Relaxed structures: Cd2ZnSe3

Films of Cd2ZnSe3 with (10-10) faces were cut to different thicknesses. Each has the bulk's composition, and bare surfaces. Indices refer to the conventional cell of the ordered crystal (P31m). On the hexagonal axes of the simpler crystal in which Zn and Cd aren't told apart, (10-10) is of the type {11-20}. The in-plane lattice was held at the bulk's, and all atoms relaxed.

Cd2ZnSe3 (P31m), relaxed in r2SCAN+D4:
{"group": "P31m", "cell": {"a": 7.273, "c": 6.907}, "sites": [["Cd", "1a", 0, 0, 0.9978], ["Cd", "3c", 0, 0.6597, 0.5043], ["Se", "1a", 0, 0, 0.3812], ["Se", "2b", "1/3", "2/3", 0.353], ["Se", "3c", 0, 0.6467, 0.8865], ["Zn", "2b", "1/3", "2/3", 0.9988]]}

The (10-10) surface of Cd2ZnSe3 (P31m), 6.3 Å film, relaxed in r2SCAN:
12
Lattice="7.3013 0 0 0 6.9342 0 0 0 17.4253" pbc="T T F"
Se 2.488 0.804 6.417
Se 7.128 4.554 6.405
Cd 1.995 3.275 6.921
Zn 0.437 6.746 7.08
Cd 3.658 0.14 8.713
Se 6.278 0.912 8.713
Cd 6.174 3.663 8.713
Se 3.601 4.365 8.713
Zn 0.437 6.746 10.345
Cd 1.995 3.275 10.504
Se 2.488 0.804 11.009
Se 7.128 4.554 11.021

The (10-10) surface of Cd2ZnSe3 (P31m), 6.3 Å film, relaxed in PBEsol:
12
Lattice="7.2463 0 0 0 6.8795 0 0 0 17.4253" pbc="T T F"
Se 2.475 0.802 6.426
Se 7.072 4.511 6.413
Cd 1.978 3.25 6.96
Zn 0.434 6.693 7.104
Cd 3.61 0.14 8.713
Se 6.209 0.907 8.713
Cd 6.149 3.625 8.713
Se 3.594 4.336 8.713
Zn 0.434 6.693 10.321
Cd 1.978 3.25 10.466
Se 2.475 0.802 11
Se 7.072 4.511 11.012

The (10-10) surface of Cd2ZnSe3 (P31m), 12.6 Å film, relaxed in r2SCAN:
24
Lattice="7.3013 0 0 0 6.9342 0 0 0 23.7028" pbc="T T F"
Se 7.162 4.525 6.296
Se 2.438 0.764 6.444
Cd 1.973 3.232 6.974
Zn 0.414 6.672 7.145
Cd 6.145 3.535 8.504
Cd 3.664 0.072 8.673
Se 6.248 0.852 8.737
Se 3.633 4.326 8.677
Se 7.297 4.522 10.709
Zn 0.018 0.053 10.837
Se 2.38 0.841 10.92
Cd 2.434 3.507 10.898
Se 6.031 0.841 12.783
Cd 6.085 3.507 12.805
Zn 3.669 0.053 12.866
Se 3.647 4.522 12.994
Cd 0.014 0.072 15.03
Se 2.597 0.852 14.966
Se 7.284 4.326 15.026
Cd 2.495 3.535 15.198
Zn 4.064 6.672 16.557
Cd 5.623 3.232 16.729
Se 6.089 0.764 17.258
Se 3.511 4.525 17.407

The (10-10) surface of Cd2ZnSe3 (P31m), 12.6 Å film, relaxed in PBEsol:
24
Lattice="7.2463 0 0 0 6.8795 0 0 0 23.7028" pbc="T T F"
Se 7.106 4.481 6.328
Se 2.425 0.761 6.477
Cd 1.953 3.205 7.037
Zn 0.411 6.617 7.191
Cd 6.11 3.503 8.529
Cd 3.625 0.072 8.696
Se 3.617 4.295 8.705
Se 6.187 0.846 8.765
Se 7.245 4.484 10.716
Zn 0.017 0.057 10.844
Se 2.362 0.838 10.922
Cd 2.419 3.482 10.903
Se 5.986 0.838 12.781
Cd 6.043 3.482 12.8
Zn 3.64 0.057 12.858
Se 3.622 4.484 12.987
Se 2.564 0.846 14.938
Cd 0.002 0.072 15.007
Se 7.24 4.295 14.997
Cd 2.487 3.503 15.174
Zn 4.034 6.617 16.512
Cd 5.576 3.205 16.665
Se 6.048 0.761 17.225
Se 3.483 4.481 17.375

The (10-10) surface of Cd2ZnSe3 (P31m), 18.8 Å film, relaxed in r2SCAN:
36
Lattice="7.3013 0 0 0 6.9342 0 0 0 29.9802" pbc="T T F"
Se 7.138 4.516 6.27
Se 2.424 0.744 6.44
Cd 1.95 3.218 6.921
Zn 0.396 6.655 7.136
Cd 6.137 3.519 8.485
Se 3.625 4.316 8.605
Cd 3.649 0.062 8.675
Se 6.237 0.837 8.735
Se 7.289 4.504 10.687
Zn 0.016 0.034 10.829
Cd 2.424 3.487 10.81
Se 2.376 0.826 10.931
Se 6.03 0.821 12.784
Cd 6.096 3.48 12.801
Zn 3.671 0.037 12.891
Se 3.673 4.513 12.875
Cd 0.034 0.032 14.99
Se 2.601 0.819 14.99
Cd 2.507 3.472 14.99
Se 0.014 4.308 14.99
Zn 3.671 0.037 17.089
Se 3.673 4.513 17.105
Se 6.03 0.821 17.196
Cd 6.096 3.48 17.179
Se 2.376 0.826 19.049
Zn 0.016 0.034 19.151
Cd 2.424 3.487 19.17
Se 7.289 4.504 19.293
Se 6.237 0.837 21.245
Cd 3.649 0.062 21.305
Se 3.625 4.316 21.375
Cd 6.137 3.519 21.495
Zn 0.396 6.655 22.845
Cd 1.95 3.218 23.059
Se 2.424 0.744 23.54
Se 7.138 4.516 23.71

The (10-10) surface of Cd2ZnSe3 (P31m), 18.8 Å film, relaxed in PBEsol:
36
Lattice="7.2463 0 0 0 6.8795 0 0 0 29.9802" pbc="T T F"
Se 7.081 4.472 6.326
Se 2.412 0.739 6.498
Cd 1.929 3.19 7.008
Zn 0.395 6.6 7.206
Cd 6.102 3.486 8.534
Cd 3.611 0.062 8.725
Se 3.609 4.286 8.656
Se 6.177 0.831 8.787
Se 7.236 4.466 10.719
Cd 2.409 3.462 10.837
Zn 0.016 0.037 10.861
Se 2.359 0.823 10.958
Se 5.986 0.818 12.806
Cd 6.051 3.453 12.818
Zn 3.644 0.04 12.908
Se 3.646 4.475 12.891
Cd 0.034 0.033 14.99
Se 2.576 0.815 14.99
Cd 2.485 3.445 14.99
Se 0.012 4.277 14.99
Zn 3.644 0.04 17.073
Se 3.646 4.475 17.089
Se 5.986 0.818 17.174
Cd 6.051 3.453 17.162
Se 2.359 0.823 19.022
Zn 0.016 0.037 19.119
Cd 2.409 3.462 19.143
Se 7.236 4.466 19.261
Se 6.177 0.831 21.193
Cd 3.611 0.062 21.255
Se 3.609 4.286 21.324
Cd 6.102 3.486 21.447
Zn 0.395 6.6 22.775
Cd 1.929 3.19 22.972
Se 2.412 0.739 23.482
Se 7.081 4.472 23.654

The (10-10) surface of Cd2ZnSe3 (P31m), 18.8 Å film, relaxed in r2SCAN+D4:
36
Lattice="7.2762 0 0 0 6.9027 0 0 0 29.9802" pbc="T T F"
Se 7.101 4.493 6.285
Se 2.426 0.736 6.461
Cd 1.939 3.205 6.943
Zn 0.397 6.624 7.156
Cd 6.114 3.505 8.503
Se 3.609 4.297 8.628
Cd 3.639 0.067 8.701
Se 6.22 0.834 8.758
Se 7.262 4.484 10.7
Zn 0.018 0.035 10.845
Cd 2.414 3.471 10.827
Se 2.369 0.821 10.949
Se 6.01 0.816 12.793
Cd 6.076 3.463 12.807
Zn 3.661 0.038 12.9
Se 3.662 4.493 12.883
Cd 0.036 0.033 14.99
Se 2.594 0.813 14.99
Cd 2.499 3.454 14.99
Se 0.014 4.287 14.99
Zn 3.661 0.038 17.08
Se 3.662 4.493 17.097
Se 6.01 0.816 17.188
Cd 6.076 3.463 17.173
Se 2.369 0.821 19.032
Zn 0.018 0.035 19.135
Cd 2.414 3.471 19.153
Se 7.262 4.484 19.281
Se 6.22 0.834 21.222
Cd 3.639 0.067 21.279
Se 3.609 4.297 21.352
Cd 6.114 3.505 21.477
Zn 0.397 6.624 22.824
Cd 1.939 3.205 23.037
Se 2.426 0.736 23.519
Se 7.101 4.493 23.696
